Computed properties of Mg4La4Bi3SbO2 (Amm2)

Mg4La4Bi3SbO2 was modelled from Mg2La2Sb2N (I4/mmm) by replacing N by O, then replacing 75% of the Sb by Bi in an ordered pattern.

r2SCAN: meta-GGA DFT (our DFT code), gave the structure
HSE06: hybrid DFT (our DFT code), relaxed for itself
PBEsol: plane-wave DFT (our DFT code), relaxed for itself
MACE-MPA-0: machine-learned potential, relaxed for itself

Computing times, on virtual CPUs of a shared AMD EPYC server
Method | k-points | One run
r2SCAN (our DFT code) | 5×5×5 | 3.5 min on 1 CPU
r2SCAN (VASP) | 5×5×5 | not given
PBEsol (our DFT code) | 5×5×5 | 1.8 min on 1 CPU
TM (VASP) | 5×5×5 | not given
r2SCAN (our DFT code, second run) | 5×5×5 | 2.2 min on 1 CPU
HSE06 (our DFT code) | 5×5×5 | 3.7 min on 8 CPUs
MACE-MPA-0 | n/a | under 1 s on 1 CPU
One run is the wall time to compute the 14-atom cell from scratch, at fixed geometry with those k-points, plus any analysis of its bands, orbitals and charges, which differs between methods.

HSE06 tends to make a metal's bands too wide and its moments too large, so a GGA is often nearer to measurement. The density of states is a broadened average over interpolated bands, and can be 20% or more from the value at the Fermi level itself.

The crystal is orthorhombic (Amm2). Its primitive cell in POSCAR format:
Mg4La4Bi3SbO2
1.0
-4.5536 4.5536 0
-4.5536 -4.5536 0
2.2768 2.2768 8.185
O Mg Bi Sb La
2 4 3 1 4
Direct
0 0.0006 0.0011
0.5 0.5003 0.0005
0.7524 0.2514 0.0017
0.2476 0.7502 0.0017
0.2476 0.2514 0.0017
0.7524 0.7502 0.0017
0 0.3712 0.7424
0.5 0.8716 0.7432
0.5 0.1287 0.2574
0 0.628 0.2559
0 0.163 0.3261
0.5 0.6628 0.3256
0.5 0.3367 0.6735
0 0.8338 0.6677

Formation energy (eV/atom): r2SCAN gives −1.402, HSE06 gives −1.372, PBEsol gives −1.292, MACE-MPA-0 gives −1.308
Volume per atom (Å³): r2SCAN gives 24.25, HSE06 gives 24.00, PBEsol gives 23.66, MACE-MPA-0 gives 24.63
Bulk modulus (GPa): MACE-MPA-0 gives 55
Density of states within 0.4 eV of E_F (states/eV per atom): r2SCAN gives 0.44, HSE06 gives 0.37, PBEsol gives 0.47

It has no band gap in r2SCAN. It has none in HSE06 either.

At 0 K, MACE-MPA-0 finds no imaginary vibration in a supercell of 56 atoms.